Relaxed structures: Ba2SrCa

In Ba2SrCa, one Ca atom in 9 was replaced by Zr or Hf. All runs used one cell of 36 atoms, in which the atoms and the lattice relaxed.

Ba2SrCa (Cm), relaxed in PBEsol:
{"group": "Cm", "cell": {"a": 7.203, "b": 4.165, "c": 13.959, "beta": 99.87}, "sites": [["Ba", "2a", 0.0007, 0, 0.0001], ["Ba", "2a", 0.1712, 0, 0.5167], ["Ca", "2a", 0.0858, 0.5, 0.758], ["Sr", "2a", 0.4203, 0, 0.2591]]}

Zr substituting for Ca in Ba2SrCa (Cm), 1 in 9, relaxed in PBEsol:
36
Lattice="-6.1982 -10.7355 0 6.1918 -10.7318 0.0146 4.1451 -2.3932 13.5825" pbc="T T T"
Ba -2.063 -17.887 0.037
Ba 2.063 -10.741 0.037
Ba -0.012 -7.15 0.047
Ba -6.104 -10.79 0.144
Ba -4.138 -14.196 0.16
Ba -2.171 -10.789 0.16
Ca 0.087 -19.232 3.299
Ca 2.061 -15.504 3.262
Ca -2.147 -15.356 3.294
Zr -4.127 -11.931 3.312
Ca -0.171 -11.934 3.294
Ca 4.302 -11.931 3.299
Ca -2.154 -8.502 3.289
Ca 2.071 -8.353 3.31
Ca 0.088 -4.619 3.289
Ba 2.065 -20.38 6.438
Ba -2.139 -13.079 6.437
Ba 6.286 -13.07 6.438
Ba 0.008 -16.704 6.547
Ba 4.129 -16.698 6.524
Ba 2.073 -13.126 6.547
Ba 0.005 -9.55 6.583
Ba 4.138 -9.546 6.604
Ba 2.075 -5.965 6.583
Sr 4.127 -19.089 10.024
Sr 6.199 -15.5 10.024
Sr 2.063 -15.505 10.116
Sr 0.002 -11.947 10.074
Sr 4.131 -11.943 10.094
Sr 8.277 -11.936 10.061
Sr 2.072 -8.353 10.058
Sr 6.21 -8.342 10.094
Sr 4.149 -4.764 10.074
Ba 0.01 -9.551 13.548
Ba 2.079 -5.968 13.548
Ba 4.142 -16.705 13.55

Zr substituting for Ca in Ba2SrCa (Cm), 1 in 9, relaxed in HSE06:
36
Lattice="-6.4938 -11.2477 0 6.4351 -11.2137 0.0196 4.3245 -2.4967 14.121" pbc="T T T"
Ba 2.119 -11.223 0.021
Ba -0.021 -7.486 0.039
Ba 4.285 -7.472 0.021
Ba -6.396 -11.304 0.228
Ba -4.355 -14.842 0.288
Ba -2.312 -11.303 0.288
Ca 0.011 -20.047 3.426
Ca -2.23 -16.152 3.43
Ca 2.119 -16.22 3.424
Zr -4.332 -12.496 3.42
Ca -0.115 -12.488 3.43
Ca 4.379 -12.481 3.426
Ca -2.215 -8.82 3.418
Ca 2.149 -8.739 3.417
Ca 0.037 -4.919 3.418
Ba 2.125 -21.345 6.578
Ba -2.252 -13.697 6.613
Ba 6.56 -13.663 6.578
Ba -0.011 -17.485 6.831
Ba 4.277 -17.466 6.805
Ba 2.149 -13.743 6.831
Ba -0.003 -10.003 6.818
Ba 4.316 -9.99 6.835
Ba 2.168 -6.244 6.818
Sr 4.245 -19.96 10.418
Sr 6.421 -16.191 10.418
Sr 8.596 -12.461 10.428
Sr 2.127 -8.727 10.448
Sr -0.043 -12.502 10.491
Sr 4.267 -12.482 10.493
Sr 6.45 -8.702 10.493
Sr 4.312 -4.959 10.491
Sr 2.098 -16.208 10.573
Ba 4.281 -17.469 14.128
Ba -0.007 -10 14.115
Ba 2.163 -6.241 14.115

Hf substituting for Ca in Ba2SrCa (Cm), 1 in 9, relaxed in PBEsol:
36
Lattice="-6.1959 -10.7316 0 6.1893 -10.7278 0.0135 4.1422 -2.3915 13.5687" pbc="T T T"
Ba -2.064 -17.88 0.025
Ba 2.061 -10.736 0.025
Ba -0.012 -7.147 0.037
Ba -4.137 -14.181 0.189
Ba -6.094 -10.79 0.17
Ba -2.179 -10.79 0.189
Ca 0.079 -19.211 3.294
Ca 2.061 -15.499 3.264
Ca -2.138 -15.363 3.291
Hf -4.124 -11.928 3.304
Ca -0.156 -11.93 3.291
Ca 4.284 -11.926 3.294
Ca -2.146 -8.487 3.286
Ca 2.07 -8.349 3.3
Ca 0.08 -4.63 3.286
Ba 2.064 -20.379 6.402
Ba -2.145 -13.071 6.406
Ba 6.288 -13.061 6.402
Ba 4.125 -16.69 6.526
Ba 0.009 -16.696 6.552
Ba 2.072 -13.123 6.552
Ba 0.005 -9.547 6.575
Ba 4.137 -9.543 6.594
Ba 2.075 -5.962 6.575
Sr 4.124 -19.081 10.007
Sr 6.195 -15.494 10.007
Sr 8.274 -11.931 10.04
Sr 2.069 -8.349 10.042
Sr 2.06 -15.498 10.123
Sr 0 -11.944 10.07
Sr 4.128 -11.939 10.082
Sr 6.207 -8.338 10.082
Sr 4.148 -4.76 10.07
Ba 4.138 -16.698 13.539
Ba 0.008 -9.547 13.535
Ba 2.076 -5.965 13.535

Hf substituting for Ca in Ba2SrCa (Cm), 1 in 9, relaxed in HSE06:
36
Lattice="-6.4808 -11.225 0 6.4546 -11.2099 0.0081 4.3177 -2.4928 14.1046" pbc="T T T"
Ba 2.144 -11.213 0.005
Ba -0.008 -7.479 0.032
Ba 4.302 -7.475 0.005
Ba -4.329 -14.81 0.308
Ba -6.361 -11.294 0.282
Ba -2.3 -11.296 0.308
Ca 0.031 -20.012 3.416
Ca 2.14 -16.202 3.413
Ca -2.21 -16.131 3.418
Hf -4.32 -12.472 3.409
Ca -0.096 -12.471 3.418
Ca 4.385 -12.471 3.416
Ca -2.214 -8.808 3.412
Ca 2.154 -8.727 3.404
Ca 0.04 -4.904 3.412
Ba 2.14 -21.32 6.538
Ba 6.572 -13.643 6.538
Ba -2.262 -13.661 6.558
Ba -0.001 -17.453 6.826
Ba 4.289 -17.443 6.788
Ba 2.153 -13.723 6.826
Ba -0.004 -9.986 6.805
Ba 4.316 -9.975 6.816
Ba 2.165 -6.229 6.805
Sr 4.274 -19.94 10.39
Sr 6.444 -16.181 10.39
Sr 8.621 -12.461 10.4
Sr 2.138 -8.718 10.428
Sr -0.029 -12.488 10.481
Sr 4.288 -12.472 10.475
Sr 6.464 -8.703 10.475
Sr 4.32 -4.956 10.481
Sr 2.122 -16.192 10.565
Ba 4.303 -17.451 14.107
Ba -0.003 -9.984 14.099
Ba 2.164 -6.23 14.099
